Computed properties of Rb3KZnP2 (R3m)

Rb3KZnP2 was derived from K4ZnP2 (R-3m) by replacing 75% of the K by Rb in an ordered pattern.

We optimised the atoms and lattice with plane-wave PBEsol in VASP, keeping the symmetry. For comparison we relaxed it with the machine-learned potential PET-MAD-S 1.6.

Computing times, on virtual CPUs of a shared Intel Xeon server
Method | k-points | One run
PBEsol (VASP) | 6×6×6 | 2.5 min on 1 CPU
PET-MAD-S 1.6 | n/a | under 1 s on 1 CPU
One run is the wall time to compute the 7-atom cell from scratch, at fixed geometry with those k-points, plus any analysis of its bands, orbitals and charges, which differs between methods.

The formation energy's elemental references include orthorhombic P.

The crystal is trigonal (R3m). Its primitive cell in POSCAR format:
Rb3KZnP2
1.0
2.8952 5.0146 0
-2.8952 5.0146 0
0 -3.3431 8.726
P Rb K Zn
2 3 1 1
Direct
0.0836 0.0836 0.2508
0.9154 0.9154 0.7463
0.2088 0.2088 0.6265
0.3831 0.3831 0.1494
0.6179 0.6179 0.8536
0.7917 0.7917 0.3751
0.9994 0.9994 0.9982

Band gap (eV): PBEsol gives 0.84
Formation energy (eV/atom): PBEsol gives −0.354, PET-MAD-S 1.6 gives −0.509
Volume per atom (Å³): PBEsol gives 36.20, PET-MAD-S 1.6 gives 37.23
Bulk modulus (GPa): PBEsol gives 17, PET-MAD-S 1.6 gives 17
Harmonic-mean electron mass (m_e): PBEsol gives 0.263
Shear modulus (GPa): PBEsol gives 8, PET-MAD-S 1.6 gives 7
Debye temperature from elasticity (K): PBEsol gives 169, PET-MAD-S 1.6 gives 159

In PBEsol the gap is indirect; the valence edge is mainly P p; the conduction edge is mainly P s and Rb s. Local-orbital LDA in the program GPAW disagrees on the band gap, giving 0.51 eV.

At 0 K, PBEsol finds no imaginary vibration at the zone centre. Its PBEsol energy of mixing from K4ZnP2 and Rb4ZnP2 in the R-3m structure is +5 meV/atom.